Relaxed structures: GaAlNSb

One point defect at a time was put into GaAlNSb: N vacancy; Sb vacancy. The perfect cell has 40 atoms. Its lattice was held, and the atoms relaxed.

GaAlNSb (Cc), relaxed in PBEsol:
{"group": "Cc", "cell": {"a": 7.504, "b": 7.493, "c": 6.253, "beta": 126.11}, "sites": [["Al", "4a", 0.0713, 0.4331, 0.5031], ["Ga", "4a", 0.1764, 0.1747, 0.9971], ["N", "4a", 0.0034, 0.3818, 0.7502], ["Sb", "4a", 0.4989, 0.3732, 0.7496]]}

GaAlNSb (Cc), relaxed in r2SCAN+D3(BJ)-ATM:
{"group": "Cc", "cell": {"a": 7.475, "b": 7.467, "c": 6.263, "beta": 125.7}, "sites": [["Al", "4a", 0.0724, 0.4317, 0.5028], ["Ga", "4a", 0.1753, 0.1737, 0.9973], ["N", "4a", 0.0038, 0.3829, 0.7502], ["Sb", "4a", 0.4986, 0.3734, 0.7497]]}

A neutral N vacancy in GaAlNSb (Cc), 40-atom cell, relaxed in r2SCAN:
39
Lattice="7.4569 3.7467 -5.0419 3.7065 -7.4934 -5.0727 -3.7944 7.4934 -5.1343" pbc="T T T"
Sb 6.729 2.794 -13.92
Ga 4.328 2.5 -12.799
N 4.598 0.882 -11.632
N 4.529 8.365 -11.612
Sb 4.608 4.693 -11.44
Sb 8.264 0.837 -11.237
Al 3.064 0.376 -10.604
Al 3.275 7.989 -10.189
Ga 9.873 -2.505 -10.119
Ga 5.943 1.295 -10.127
Al 6.828 4.384 -10.058
Ga 2.392 4.921 -10.102
Sb 2.754 2.515 -8.96
N 2.789 6.561 -8.959
N 6.377 2.902 -8.911
Sb 6.209 -0.958 -8.802
Al 1.35 6.935 -7.751
Al 8.665 -0.569 -7.681
Ga 7.915 2.444 -7.667
Al 5.033 -4.093 -7.647
Ga 0.483 2.316 -7.641
Al 4.982 3.201 -7.605
Ga 4.301 6.208 -7.609
Ga 3.985 -1.268 -7.285
Al 1.432 -0.547 -7.276
Sb 0.984 4.603 -6.505
N 4.609 4.622 -6.342
N 4.621 -2.899 -6.181
N 0.861 0.915 -6.181
Sb 4.742 1.046 -6.166
Ga -1.363 5.319 -5.405
Al 3.159 4.306 -5.102
Al 3.167 -3.304 -5.006
Ga 2.424 1.369 -4.965
Sb -0.956 3.086 -3.922
N 2.72 -4.706 -3.768
Sb 2.787 -0.959 -3.798
N 2.808 2.95 -3.759
Sb 0.813 1.043 -1.481

A neutral N vacancy in GaAlNSb (Cc), 40-atom cell, relaxed in PBEsol:
39
Lattice="7.4693 3.7467 -5.0046 3.7172 -7.4935 -5.0284 -3.787 7.4935 -5.0761" pbc="T T T"
Sb 6.773 2.785 -13.797
Ga 4.358 2.501 -12.693
N 4.618 0.897 -11.529
N 4.556 8.367 -11.516
Sb 4.63 4.7 -11.332
Sb 8.281 0.839 -11.106
Al 3.078 0.358 -10.519
Al 3.326 7.962 -10.091
Ga 9.895 -2.511 -10.045
Ga 5.931 1.31 -10.034
Al 6.858 4.387 -9.951
Ga 2.412 4.915 -9.983
Sb 2.763 2.494 -8.87
N 2.823 6.546 -8.867
N 6.384 2.892 -8.839
Sb 6.205 -0.959 -8.726
Al 1.38 6.953 -7.679
Al 5.071 -4.051 -7.59
Al 8.681 -0.563 -7.645
Ga 0.479 2.295 -7.56
Ga 7.916 2.425 -7.616
Al 4.996 3.202 -7.535
Ga 4.32 6.205 -7.527
Ga 3.981 -1.275 -7.211
Al 1.47 -0.541 -7.208
Sb 0.982 4.605 -6.454
N 4.626 4.627 -6.288
N 4.645 -2.889 -6.115
N 0.872 0.918 -6.114
Sb 4.76 1.042 -6.086
Ga -1.372 5.343 -5.341
Al 3.174 4.304 -5.067
Al 3.197 -3.322 -4.954
Ga 2.418 1.381 -4.912
Sb -0.949 3.106 -3.878
Sb 2.795 -0.96 -3.762
N 2.733 -4.73 -3.736
N 2.826 2.954 -3.727
Sb 0.805 1.054 -1.513

A neutral N vacancy in GaAlNSb (Cc), 40-atom cell, relaxed in r2SCAN+D3(BJ)-ATM:
39
Lattice="7.4328 3.7336 -5.0276 3.6953 -7.4673 -5.0571 -3.7797 7.4673 -5.1163" pbc="T T T"
Sb 6.712 2.783 -13.878
Ga 4.318 2.49 -12.759
N 4.584 0.88 -11.592
N 4.519 8.336 -11.574
Sb 4.596 4.677 -11.404
Sb 8.238 0.837 -11.202
Al 3.057 0.369 -10.562
Al 3.271 7.957 -10.155
Ga 9.842 -2.497 -10.09
Ga 5.922 1.295 -10.096
Ga 2.387 4.902 -10.068
Al 6.809 4.371 -10.027
Sb 2.747 2.504 -8.929
N 6.357 2.892 -8.885
N 2.783 6.534 -8.929
Sb 6.188 -0.954 -8.778
Al 8.636 -0.566 -7.661
Al 1.347 6.91 -7.724
Al 5.021 -4.076 -7.625
Ga 0.48 2.305 -7.617
Ga 7.889 2.435 -7.643
Al 4.967 3.19 -7.581
Ga 4.288 6.186 -7.583
Ga 3.972 -1.264 -7.267
Al 1.436 -0.543 -7.261
Sb 0.978 4.585 -6.484
N 4.595 4.607 -6.322
N 4.608 -2.887 -6.163
N 0.861 0.912 -6.163
Sb 4.729 1.04 -6.147
Ga -1.359 5.304 -5.38
Al 3.15 4.291 -5.087
Al 3.158 -3.293 -4.991
Ga 2.417 1.365 -4.951
Sb -0.952 3.078 -3.907
N 2.711 -4.692 -3.757
Sb 2.779 -0.956 -3.787
N 2.802 2.939 -3.747
Sb 0.812 1.041 -1.477

A neutral Sb vacancy in GaAlNSb (Cc), 40-atom cell, spin-polarized, relaxed in r2SCAN:
39
Lattice="7.4569 3.7467 -5.0419 3.7065 -7.4934 -5.0727 -3.7944 7.4934 -5.1343" pbc="T T T"
Sb 6.411 2.834 -13.962
Ga 4.168 2.473 -12.648
Sb 8.273 1.029 -11.539
N 4.552 8.342 -11.417
N 4.554 0.893 -11.337
Sb 4.481 4.608 -11.207
Al 3.124 0.243 -10.309
Al 6.919 4.225 -10.168
Al 3.052 8.022 -10.214
Ga 9.764 -2.398 -10.072
Ga 6.142 1.274 -10.092
Ga 2.12 4.827 -9.903
Sb 6.548 -0.992 -8.858
N 2.716 -0.899 -8.889
N 2.654 6.639 -8.917
N 6.518 2.861 -8.834
Ga 0.886 2.824 -8.461
Al 1.255 -0.327 -7.689
Al 5.019 -4.232 -7.623
Ga 4.261 -1.321 -7.629
Ga 4.209 6.229 -7.644
Al 1.318 6.976 -7.559
Al 8.806 -0.588 -7.528
Ga 8.079 2.455 -7.508
Al 5.253 3.257 -7.526
N 4.527 -2.854 -6.382
Sb 4.538 1.004 -6.438
Sb 0.924 4.598 -6.443
N 4.552 4.613 -6.437
N 0.942 0.728 -6.197
Al 3.046 -3.123 -5.171
Al 3.163 4.216 -5.109
Ga -1.348 4.952 -5.11
Ga 2.362 1.289 -5.02
N 2.662 -4.524 -3.901
Sb -0.948 2.752 -3.819
N 2.748 2.868 -3.777
Sb 2.852 -0.914 -3.728
Sb 0.95 1.027 -1.155

A neutral Sb vacancy in GaAlNSb (Cc), 40-atom cell, spin-polarized, relaxed in PBEsol:
39
Lattice="7.4693 3.7467 -5.0046 3.7172 -7.4935 -5.0284 -3.787 7.4935 -5.0761" pbc="T T T"
Sb 6.44 2.845 -13.843
Ga 4.198 2.48 -12.524
Sb 8.317 1.085 -11.455
N 4.568 8.349 -11.314
N 4.598 0.914 -11.239
Sb 4.5 4.621 -11.074
Al 3.158 0.177 -10.283
Al 6.949 4.217 -10.08
Al 3.074 8.02 -10.13
Ga 9.74 -2.388 -10.016
Ga 6.167 1.283 -10.01
Ga 2.145 4.819 -9.728
Sb 6.556 -0.999 -8.783
N 2.746 -0.916 -8.817
N 6.535 2.849 -8.765
N 2.683 6.652 -8.835
Ga 0.881 2.556 -8.328
Al 1.304 -0.222 -7.676
Ga 4.231 6.261 -7.571
Al 5.064 -4.207 -7.523
Ga 4.262 -1.34 -7.541
Al 8.831 -0.587 -7.457
Al 5.239 3.271 -7.489
Al 1.359 7.005 -7.487
Ga 8.062 2.452 -7.443
Sb 0.906 4.575 -6.465
Sb 4.54 1.011 -6.376
N 4.545 4.637 -6.402
N 4.571 -2.854 -6.257
N 0.96 0.776 -6.138
Al 3.066 -3.149 -5.091
Al 3.155 4.214 -5.09
Ga -1.344 4.964 -5.062
Ga 2.365 1.317 -4.948
N 2.664 -4.557 -3.852
Sb -0.919 2.761 -3.77
Sb 2.851 -0.91 -3.67
N 2.762 2.882 -3.737
Sb 0.935 1.02 -1.15

A neutral Sb vacancy in GaAlNSb (Cc), 40-atom cell, spin-polarized, relaxed in r2SCAN+D3(BJ)-ATM:
39
Lattice="7.4328 3.7336 -5.0276 3.6953 -7.4673 -5.0571 -3.7797 7.4673 -5.1163" pbc="T T T"
Sb 6.391 2.822 -13.92
Ga 4.157 2.462 -12.606
Sb 8.253 1.03 -11.503
N 4.54 8.313 -11.381
N 4.54 0.894 -11.296
Sb 4.466 4.59 -11.166
Al 3.111 0.257 -10.268
Al 3.042 7.994 -10.186
Ga 6.125 1.27 -10.06
Al 6.898 4.213 -10.139
Ga 9.727 -2.39 -10.046
Ga 2.118 4.806 -9.861
N 2.71 -0.901 -8.863
N 2.645 6.615 -8.891
Sb 6.532 -0.989 -8.829
N 6.501 2.85 -8.811
Ga 0.898 2.781 -8.426
Al 1.255 -0.317 -7.673
Al 5.007 -4.216 -7.595
Ga 4.249 -1.321 -7.603
Ga 4.195 6.211 -7.621
Al 8.784 -0.59 -7.5
Ga 8.051 2.444 -7.488
Al 5.229 3.25 -7.514
Al 1.314 6.953 -7.531
N 4.519 -2.846 -6.351
Sb 4.521 1.004 -6.425
Sb 0.921 4.575 -6.429
N 4.535 4.6 -6.421
N 0.938 0.741 -6.186
Al 3.04 -3.118 -5.147
Al 3.152 4.202 -5.095
Ga -1.341 4.939 -5.092
Ga 2.353 1.291 -5.006
N 2.661 -4.517 -3.882
Sb -0.942 2.745 -3.805
N 2.741 2.858 -3.764
Sb 2.842 -0.908 -3.719
Sb 0.942 1.021 -1.155
